Relaxed structures: C6H3I3

Hydrostatic pressure was applied to C6H3I3. The atoms and the lattice relaxed at each pressure.

C6H3I3 (P212121), relaxed in HSE06+D3 (VASP):
{"group": "P2_12_12_1", "cell": {"a": 4.519, "b": 14.43, "c": 14.667}, "sites": [["C", "4a", 0.0083, 0.1852, 0.7172], ["C", "4a", 0.0735, 0.1, 0.7562], ["C", "4a", 0.1064, 0.2678, 0.755], ["C", "4a", 0.1516, 0.8201, 0.3745], ["C", "4a", 0.2238, 0.7362, 0.3338], ["C", "4a", 0.2443, 0.0988, 0.8349], ["H", "4a", 0.0052, 0.5363, 0.7742], ["H", "4a", 0.0169, 0.8224, 0.4355], ["H", "4a", 0.0532, 0.3335, 0.7236], ["I", "4a", 0.0736, 0.6135, 0.3931], ["I", "4a", 0.1522, 0.0277, 0.3955], ["I", "4a", 0.2346, 0.6898, 0.9037]]}

C6H3I3 (P212121), relaxed in rVV10 (our DFT code):
{"group": "P2_12_12_1", "cell": {"a": 4.307, "b": 14.125, "c": 14.35}, "sites": [["C", "4a", 0.0095, 0.6844, 0.7817], ["C", "4a", 0.0632, 0.0971, 0.7584], ["C", "4a", 0.0944, 0.2701, 0.7557], ["C", "4a", 0.1401, 0.8189, 0.3781], ["C", "4a", 0.2207, 0.7333, 0.3357], ["C", "4a", 0.2489, 0.0973, 0.8383], ["H", "4a", 0.007, 0.3207, 0.0602], ["H", "4a", 0.0198, 0.5312, 0.7722], ["H", "4a", 0.036, 0.3371, 0.7227], ["I", "4a", 0.0556, 0.6045, 0.3948], ["I", "4a", 0.1309, 0.0339, 0.4014], ["I", "4a", 0.2291, 0.312, 0.4077]]}

C6H3I3 (P212121), relaxed in r2SCAN+D3(BJ) (our DFT code):
{"group": "P2_12_12_1", "cell": {"a": 4.361, "b": 14.25, "c": 14.457}, "sites": [["C", "4a", 0.0059, 0.6846, 0.7811], ["C", "4a", 0.0642, 0.0984, 0.7585], ["C", "4a", 0.0966, 0.2689, 0.7561], ["C", "4a", 0.1441, 0.8193, 0.3769], ["C", "4a", 0.2224, 0.7348, 0.3351], ["C", "4a", 0.2459, 0.0982, 0.8375], ["H", "4a", 0.0005, 0.8212, 0.4378], ["H", "4a", 0.0178, 0.5336, 0.7717], ["H", "4a", 0.0399, 0.335, 0.7238], ["I", "4a", 0.0604, 0.609, 0.3936], ["I", "4a", 0.1386, 0.0303, 0.3994], ["I", "4a", 0.2402, 0.3117, 0.4047]]}

C6H3I3 (P212121), relaxed in rev-vdW-DF2 (CP2K):
{"group": "P2_12_12_1", "cell": {"a": 4.394, "b": 14.298, "c": 14.335}, "sites": [["C", "4a", 0.0159, 0.6863, 0.7805], ["C", "4a", 0.0593, 0.0993, 0.7572], ["C", "4a", 0.087, 0.2706, 0.7574], ["C", "4a", 0.1384, 0.8194, 0.3758], ["C", "4a", 0.2239, 0.7343, 0.3356], ["C", "4a", 0.2487, 0.0986, 0.8355], ["H", "4a", 0.0118, 0.322, 0.0638], ["H", "4a", 0.0245, 0.3374, 0.7264], ["H", "4a", 0.0246, 0.5346, 0.7737], ["I", "4a", 0.0594, 0.6071, 0.3972], ["I", "4a", 0.1298, 0.0331, 0.3966], ["I", "4a", 0.2153, 0.3087, 0.4058]]}

C6H3I3 (P212121), at 1.5 GPa, relaxed in HSE06+D3 (VASP):
{"group": "P2_12_12_1", "cell": {"a": 4.197, "b": 13.835, "c": 14.15}, "sites": [["C", "4a", 0.0095, 0.6856, 0.7819], ["C", "4a", 0.065, 0.0975, 0.7588], ["C", "4a", 0.0952, 0.2723, 0.756], ["C", "4a", 0.1365, 0.8172, 0.3795], ["C", "4a", 0.2182, 0.7305, 0.3368], ["C", "4a", 0.2475, 0.9024, 0.3395], ["H", "4a", 0.0134, 0.3188, 0.0584], ["H", "4a", 0.0182, 0.5306, 0.772], ["H", "4a", 0.0362, 0.3402, 0.7225], ["I", "4a", 0.0526, 0.6018, 0.3946], ["I", "4a", 0.1245, 0.0334, 0.4012], ["I", "4a", 0.2326, 0.311, 0.4074]]}

C6H3I3 (P212121), at 1.5 GPa, relaxed in rVV10 (our DFT code):
{"group": "P2_12_12_1", "cell": {"a": 4.139, "b": 13.782, "c": 14.008}, "sites": [["C", "4a", 0.0246, 0.6852, 0.78], ["C", "4a", 0.0574, 0.0961, 0.7602], ["C", "4a", 0.0837, 0.2732, 0.7574], ["C", "4a", 0.1295, 0.8171, 0.3812], ["C", "4a", 0.2184, 0.7297, 0.3382], ["C", "4a", 0.244, 0.9032, 0.3408], ["H", "4a", 0.0201, 0.3416, 0.7237], ["H", "4a", 0.0274, 0.5284, 0.7709], ["H", "4a", 0.0294, 0.3185, 0.0569], ["I", "4a", 0.0415, 0.5975, 0.3956], ["I", "4a", 0.1065, 0.0373, 0.4023], ["I", "4a", 0.2026, 0.312, 0.4084]]}

C6H3I3 (P212121), at 1.5 GPa, relaxed in r2SCAN+D3(BJ) (our DFT code):
{"group": "P2_12_12_1", "cell": {"a": 4.151, "b": 13.798, "c": 14.032}, "sites": [["C", "4a", 0.0216, 0.6851, 0.7799], ["C", "4a", 0.0585, 0.0966, 0.7604], ["C", "4a", 0.0859, 0.2725, 0.7574], ["C", "4a", 0.131, 0.8172, 0.3804], ["C", "4a", 0.2185, 0.7304, 0.3376], ["C", "4a", 0.2454, 0.9028, 0.3405], ["H", "4a", 0.0236, 0.3404, 0.7239], ["H", "4a", 0.0258, 0.5294, 0.7705], ["H", "4a", 0.026, 0.3187, 0.0581], ["I", "4a", 0.0439, 0.6002, 0.3946], ["I", "4a", 0.1113, 0.035, 0.4017], ["I", "4a", 0.2117, 0.3122, 0.4067]]}

C6H3I3 (P212121), at 1.5 GPa, relaxed in rev-vdW-DF2 (CP2K):
{"group": "P2_12_12_1", "cell": {"a": 4.166, "b": 13.869, "c": 13.973}, "sites": [["C", "4a", 0.0319, 0.6849, 0.7791], ["C", "4a", 0.0528, 0.0958, 0.7596], ["C", "4a", 0.0759, 0.2722, 0.7584], ["C", "4a", 0.1273, 0.8185, 0.3797], ["C", "4a", 0.2214, 0.7315, 0.3379], ["C", "4a", 0.2442, 0.9035, 0.339], ["H", "4a", 0.0085, 0.3406, 0.7258], ["H", "4a", 0.0329, 0.5287, 0.7718], ["H", "4a", 0.0355, 0.3203, 0.0593], ["I", "4a", 0.0441, 0.5995, 0.397], ["I", "4a", 0.1031, 0.0384, 0.3999], ["I", "4a", 0.1875, 0.3118, 0.4077]]}

C6H3I3 (P212121), at 3 GPa, relaxed in HSE06+D3 (VASP):
{"group": "P2_12_12_1", "cell": {"a": 4.057, "b": 13.547, "c": 13.855}, "sites": [["C", "4a", 0.0243, 0.6856, 0.7808], ["C", "4a", 0.0573, 0.0959, 0.7605], ["C", "4a", 0.0841, 0.2743, 0.7572], ["C", "4a", 0.1318, 0.8162, 0.3825], ["C", "4a", 0.2192, 0.728, 0.3388], ["C", "4a", 0.2456, 0.9034, 0.342], ["H", "4a", 0.0212, 0.3433, 0.7227], ["H", "4a", 0.0272, 0.5275, 0.771], ["H", "4a", 0.0273, 0.3173, 0.0549], ["I", "4a", 0.0433, 0.5964, 0.3952], ["I", "4a", 0.1095, 0.0366, 0.4032], ["I", "4a", 0.2087, 0.3118, 0.4085]]}

C6H3I3 (P212121), at 3 GPa, relaxed in rVV10 (our DFT code):
{"group": "P2_12_12_1", "cell": {"a": 4.042, "b": 13.571, "c": 13.757}, "sites": [["C", "4a", 0.0374, 0.6852, 0.7788], ["C", "4a", 0.0509, 0.0949, 0.7616], ["C", "4a", 0.0739, 0.2745, 0.7588], ["C", "4a", 0.1259, 0.8164, 0.3836], ["C", "4a", 0.22, 0.728, 0.3401], ["C", "4a", 0.2423, 0.904, 0.3427], ["H", "4a", 0.0073, 0.3439, 0.7243], ["H", "4a", 0.0348, 0.5261, 0.7701], ["H", "4a", 0.0411, 0.3177, 0.0543], ["I", "4a", 0.035, 0.5937, 0.3961], ["I", "4a", 0.0932, 0.0399, 0.4028], ["I", "4a", 0.1822, 0.3126, 0.4088]]}

C6H3I3 (P212121), at 3 GPa, relaxed in r2SCAN+D3(BJ) (our DFT code):
{"group": "P2_12_12_1", "cell": {"a": 4.04, "b": 13.552, "c": 13.763}, "sites": [["C", "4a", 0.0336, 0.6855, 0.7788], ["C", "4a", 0.0527, 0.0956, 0.7617], ["C", "4a", 0.0774, 0.2744, 0.7586], ["C", "4a", 0.1257, 0.8162, 0.383], ["C", "4a", 0.2184, 0.7281, 0.3396], ["C", "4a", 0.2425, 0.9034, 0.3425], ["H", "4a", 0.0122, 0.3434, 0.7243], ["H", "4a", 0.0328, 0.5271, 0.7696], ["H", "4a", 0.0395, 0.3174, 0.0552], ["I", "4a", 0.0354, 0.5954, 0.3953], ["I", "4a", 0.0969, 0.0378, 0.4025], ["I", "4a", 0.1919, 0.3123, 0.4076]]}

C6H3I3 (P212121), at 3 GPa, relaxed in rev-vdW-DF2 (CP2K):
{"group": "P2_12_12_1", "cell": {"a": 4.052, "b": 13.623, "c": 13.719}, "sites": [["C", "4a", 0.0424, 0.6854, 0.778], ["C", "4a", 0.0488, 0.0951, 0.7609], ["C", "4a", 0.0684, 0.2744, 0.7595], ["C", "4a", 0.121, 0.8171, 0.3823], ["C", "4a", 0.2206, 0.7289, 0.3398], ["C", "4a", 0.2399, 0.9038, 0.341], ["H", "4a", 0.0021, 0.8438, 0.7739], ["H", "4a", 0.0379, 0.5266, 0.771], ["H", "4a", 0.0497, 0.3186, 0.0564], ["I", "4a", 0.0352, 0.5943, 0.3975], ["I", "4a", 0.0873, 0.0408, 0.4005], ["I", "4a", 0.1693, 0.3119, 0.4084]]}

C6H3I3 (P212121), at 4.5 GPa, relaxed in HSE06+D3 (VASP):
{"group": "P2_12_12_1", "cell": {"a": 3.949, "b": 13.349, "c": 13.683}, "sites": [["C", "4a", 0.0321, 0.6865, 0.7797], ["C", "4a", 0.0542, 0.0957, 0.7618], ["C", "4a", 0.0791, 0.2764, 0.7586], ["C", "4a", 0.1256, 0.8149, 0.3849], ["C", "4a", 0.2173, 0.7257, 0.3408], ["C", "4a", 0.2415, 0.9034, 0.3438], ["H", "4a", 0.0136, 0.3463, 0.7237], ["H", "4a", 0.0318, 0.5262, 0.77], ["H", "4a", 0.0409, 0.316, 0.0524], ["I", "4a", 0.0351, 0.5919, 0.396], ["I", "4a", 0.0972, 0.0389, 0.4033], ["I", "4a", 0.1957, 0.3112, 0.4089]]}

C6H3I3 (P212121), at 4.5 GPa, relaxed in rVV10 (our DFT code):
{"group": "P2_12_12_1", "cell": {"a": 3.943, "b": 13.416, "c": 13.673}, "sites": [["C", "4a", 0.0446, 0.6856, 0.778], ["C", "4a", 0.0474, 0.0945, 0.7624], ["C", "4a", 0.0689, 0.2759, 0.7599], ["C", "4a", 0.1246, 0.8159, 0.3858], ["C", "4a", 0.221, 0.7266, 0.3418], ["C", "4a", 0.2416, 0.9043, 0.344], ["H", "4a", 0.0012, 0.346, 0.7252], ["H", "4a", 0.0382, 0.5249, 0.7699], ["H", "4a", 0.0468, 0.3171, 0.0518], ["I", "4a", 0.0306, 0.5908, 0.3968], ["I", "4a", 0.0856, 0.0421, 0.402], ["I", "4a", 0.1725, 0.3125, 0.4091]]}

C6H3I3 (P212121), at 4.5 GPa, relaxed in r2SCAN+D3(BJ) (our DFT code):
{"group": "P2_12_12_1", "cell": {"a": 3.941, "b": 13.378, "c": 13.627}, "sites": [["C", "4a", 0.0408, 0.6861, 0.778], ["C", "4a", 0.0496, 0.0952, 0.7626], ["C", "4a", 0.0727, 0.2761, 0.7596], ["C", "4a", 0.1224, 0.8154, 0.3853], ["C", "4a", 0.218, 0.7263, 0.3413], ["C", "4a", 0.2403, 0.9036, 0.3439], ["H", "4a", 0.0059, 0.3459, 0.7249], ["H", "4a", 0.0365, 0.5259, 0.7693], ["H", "4a", 0.0482, 0.3165, 0.0526], ["I", "4a", 0.0295, 0.5918, 0.396], ["I", "4a", 0.0874, 0.04, 0.4022], ["I", "4a", 0.1811, 0.3119, 0.4082]]}

C6H3I3 (P212121), at 4.5 GPa, relaxed in rev-vdW-DF2 (CP2K):
{"group": "P2_12_12_1", "cell": {"a": 3.959, "b": 13.443, "c": 13.583}, "sites": [["C", "4a", 0.0454, 0.0947, 0.762], ["C", "4a", 0.0494, 0.686, 0.777], ["C", "4a", 0.0647, 0.2762, 0.7606], ["C", "4a", 0.1171, 0.8162, 0.3845], ["C", "4a", 0.2191, 0.727, 0.3415], ["C", "4a", 0.2379, 0.9041, 0.3426], ["H", "4a", 0.0068, 0.8463, 0.7734], ["H", "4a", 0.0421, 0.5254, 0.7704], ["H", "4a", 0.0593, 0.3177, 0.054], ["I", "4a", 0.0269, 0.5906, 0.3977], ["I", "4a", 0.0788, 0.0431, 0.4003], ["I", "4a", 0.1582, 0.3118, 0.4087]]}

C6H3I3 (P212121), at 6 GPa, relaxed in HSE06+D3 (VASP):
{"group": "P2_12_12_1", "cell": {"a": 3.883, "b": 13.197, "c": 13.494}, "sites": [["C", "4a", 0.0403, 0.6869, 0.7787], ["C", "4a", 0.0507, 0.0953, 0.7628], ["C", "4a", 0.0736, 0.2779, 0.7596], ["C", "4a", 0.1216, 0.8141, 0.3869], ["C", "4a", 0.2168, 0.724, 0.3424], ["C", "4a", 0.239, 0.9036, 0.3453], ["H", "4a", 0.0063, 0.3485, 0.7243], ["H", "4a", 0.0361, 0.525, 0.7694], ["H", "4a", 0.0509, 0.3151, 0.0502], ["I", "4a", 0.0291, 0.5887, 0.3965], ["I", "4a", 0.087, 0.0406, 0.4035], ["I", "4a", 0.182, 0.3109, 0.4091]]}

C6H3I3 (P212121), at 6 GPa, relaxed in rVV10 (our DFT code):
{"group": "P2_12_12_1", "cell": {"a": 3.885, "b": 13.285, "c": 13.513}, "sites": [["C", "4a", 0.0461, 0.0945, 0.7633], ["C", "4a", 0.0503, 0.6864, 0.777], ["C", "4a", 0.0649, 0.2775, 0.7611], ["C", "4a", 0.1203, 0.8148, 0.3878], ["C", "4a", 0.22, 0.7248, 0.3435], ["C", "4a", 0.238, 0.9041, 0.3453], ["H", "4a", 0.0044, 0.8481, 0.774], ["H", "4a", 0.0394, 0.5243, 0.7695], ["H", "4a", 0.0562, 0.3159, 0.0497], ["I", "4a", 0.0255, 0.5876, 0.3973], ["I", "4a", 0.0758, 0.0433, 0.4018], ["I", "4a", 0.1623, 0.3118, 0.4092]]}

C6H3I3 (P212121), at 6 GPa, relaxed in r2SCAN+D3(BJ) (our DFT code):
{"group": "P2_12_12_1", "cell": {"a": 3.882, "b": 13.235, "c": 13.457}, "sites": [["C", "4a", 0.0473, 0.6867, 0.7771], ["C", "4a", 0.0474, 0.095, 0.7635], ["C", "4a", 0.0683, 0.2776, 0.7606], ["C", "4a", 0.1187, 0.8145, 0.3873], ["C", "4a", 0.2175, 0.7246, 0.3429], ["C", "4a", 0.2375, 0.9036, 0.3453], ["H", "4a", 0, 0.848, 0.7746], ["H", "4a", 0.039, 0.5249, 0.7689], ["H", "4a", 0.057, 0.3154, 0.0504], ["I", "4a", 0.0245, 0.5886, 0.3965], ["I", "4a", 0.0782, 0.0415, 0.4023], ["I", "4a", 0.17, 0.3115, 0.4084]]}

C6H3I3 (P212121), at 6 GPa, relaxed in rev-vdW-DF2 (CP2K):
{"group": "P2_12_12_1", "cell": {"a": 3.892, "b": 13.304, "c": 13.434}, "sites": [["C", "4a", 0.043, 0.0946, 0.7632], ["C", "4a", 0.0562, 0.6866, 0.7758], ["C", "4a", 0.0597, 0.2777, 0.7619], ["C", "4a", 0.1147, 0.8152, 0.387], ["C", "4a", 0.2197, 0.7253, 0.3434], ["C", "4a", 0.2358, 0.9039, 0.3444], ["H", "4a", 0.013, 0.8483, 0.7727], ["H", "4a", 0.044, 0.5245, 0.7698], ["H", "4a", 0.0666, 0.3165, 0.0513], ["I", "4a", 0.0229, 0.5873, 0.3981], ["I", "4a", 0.0701, 0.0445, 0.4004], ["I", "4a", 0.1476, 0.3114, 0.4088]]}
